Computed properties of Hf4ZnGa (I422)

This crystal was modelled from Hf4PdGa (I422) by replacing Pd by Zn.

We optimised the atoms and lattice with plane-wave r2SCAN in our DFT code, keeping the symmetry. For comparison we relaxed it with the hybrid HSE06 (our DFT code).

Computing times, on virtual CPUs of a shared AMD EPYC server
Method | k-points | One run
r2SCAN (our DFT code) | 9×9×9 | 1.7 min on 1 CPU
revTPSS (VASP) | 9×9×9 | not given
HSE06 (our DFT code) | 7×7×7 | 68 s on 8 CPUs
One run is the wall time to compute the 6-atom cell from scratch, at fixed geometry with those k-points, plus any analysis of its bands, orbitals and charges, which differs between methods.

The plasma energy is the unscreened one, from the bands' slopes on the Fermi surface, which was sampled on a fine grid of its own, and not on the k-mesh. It is not the plasmon's energy, which is shifted by transitions between bands. Among metals that have been measured, Drude fits to optical data mostly come within 10% of such values for simple and noble metals. They are up to about 40% lower for transition metals and their compounds, and lower still for strongly correlated ones. The mean over directions is a root mean square, and can be far from the value in any one direction: here the values in the basal plane and along c differ by a factor of up to 1.8. Spin-orbit coupling can matter with Hf: in tests on metals with 5d elements, it lowered the plasma energy by 5% typically and 17% at most. The resistivity is only the part that phonons cause in a perfect, ordered crystal, by the Boltzmann equation with harmonic phonons and no thermal expansion. In tests, half of 74 compounds measured 1.1 to 2 times r2SCAN's value, or 1.2 to 2.1 times PBEsol's, in part from their defects. A quarter measured more, carbides often several times as much, and a few about a third less than was computed. Spin-orbit coupling is left out, and can matter with Hf: in tests with Ta, W, Re, Ir and Pt, leaving it out put the resistivity 4 to 36% low. With a mean free path under about 3 nm a real metal's resistivity begins to saturate. That is left out, and may be why PBEsol puts titanium's and vanadium's about 25% high. Vanadium's is 60% high in r2SCAN, which makes its coupling too strong. The mean over directions is the inverse of the mean conductivity, and is near a polycrystal's value. HSE06 tends to make a metal's bands too wide and its moments too large, so a GGA is often nearer to measurement.

The crystal is tetragonal (I422). Its primitive cell in extended XYZ format, in Å:
6
Lattice="-3.3933 3.3933 2.5316 3.3933 -3.3933 2.5316 3.3933 3.3933 -2.5316" pbc="T T T"
Ga 0 0 2.532
Zn 0 0 0
Hf 1.03 4.423 1.266
Hf 2.363 1.03 1.266
Hf -1.03 2.363 1.266
Hf 4.423 -1.03 1.266

Property | r2SCAN | HSE06
Formation energy (eV/atom) | −0.294 | −0.259
Volume per atom (Å³) | 19.43 | 19.80
Resistivity from phonons at 300 K (mean over directions), in μΩ cm | 62.7 | n/a
Drude plasma energy (mean over directions), in eV | 3.42 | n/a

It has no band gap in r2SCAN, and the states at the Fermi level are mainly Hf d. It has none in HSE06 either. PBEsol in our DFT code disagrees on the resistivity from phonons at 300 K (mean over directions), giving 43.6 μΩ cm.

At 0 K, r2SCAN finds no imaginary vibration in a supercell of 48 atoms.